Relaxed structures: GaAlAs2

One point defect at a time was put into GaAlAs2: Al vacancy; Ga vacancy; As interstitial. The perfect cell has 28 atoms. Its lattice was held, and the atoms relaxed.

A neutral Al vacancy in GaAlAs2 (R3m), 28-atom cell, spin-polarized, relaxed in PBEsol (GPAW):
{"group": "R3", "cell": {"a": 10.643, "c": 19.695}, "sites": [["Al", "9b", 0.0564, 0.8106, 0.5932], ["Al", "9b", 0.1371, 0.4207, 0.9276], ["As", "3a", 0, 0, 0.0404], ["As", "3a", 0, 0, 0.5539], ["As", "9b", 0.0469, 0.8092, 0.7195], ["As", "9b", 0.0482, 0.8104, 0.2204], ["As", "9b", 0.1414, 0.4272, 0.054], ["As", "9b", 0.1636, 0.4559, 0.5584], ["Ga", "3a", 0, 0, 0.4288], ["Ga", "9b", 0.0452, 0.8142, 0.0935], ["Ga", "9b", 0.1439, 0.4308, 0.4329]]}

A neutral Ga vacancy in GaAlAs2 (R3m), 28-atom cell, relaxed in PBEsol (GPAW):
{"group": "R3", "cell": {"a": 10.643, "c": 19.695}, "sites": [["Al", "3a", 0, 0, 0.4991], ["Al", "9b", 0.0459, 0.8143, 0.1643], ["Al", "9b", 0.1445, 0.4311, 0.5029], ["As", "3a", 0, 0, 0.1141], ["As", "3a", 0, 0, 0.6247], ["As", "9b", 0.0473, 0.809, 0.7917], ["As", "9b", 0.0492, 0.8107, 0.2913], ["As", "9b", 0.1409, 0.4273, 0.1262], ["As", "9b", 0.1648, 0.4578, 0.6292], ["Ga", "9b", 0.0573, 0.811, 0.6652], ["Ga", "9b", 0.1378, 0.4202, 0.9998]]}

A neutral As interstitial in GaAlAs2 (R3m), 28-atom cell, spin-polarized, relaxed in PBEsol (GPAW):
29
Lattice="6.034 -1.1613 -6.5649 -2.0114 5.8063 -6.5649 4.0227 4.645 6.5649" pbc="T T T"
As 4.088 4.645 -10.679
As 6.016 3.386 -7.568
As 3.963 7.001 -7.474
As 1.989 3.602 -7.324
Ga 6.028 5.823 -6.959
Ga 3.99 2.324 -6.632
Ga -1.995 5.796 -6.553
Ga 2.007 5.877 -6.495
As 6.015 4.684 -4.854
As 3.923 2.177 -4.161
As 2.042 5.75 -4.067
Al 0.015 4.527 -3.415
Al 1.92 1.074 -3.31
Al 5.999 1.157 -3.35
Al 3.984 4.482 -3.313
Al 8.068 4.537 -3.31
Al 2.062 8.05 -3.303
Al 6.042 8.395 -3.226
As 6.017 6.039 -2.833
As 2.071 8.151 -0.878
As 2.002 1.138 -0.847
As 3.951 4.564 -0.849
As 8.093 4.615 -0.843
Ga 6.04 3.503 -0.078
Ga 4.035 6.907 -0.086
Ga 1.949 3.44 0.013
As 5.997 3.447 2.376
As 3.974 6.879 2.363
As 2.048 3.366 2.477
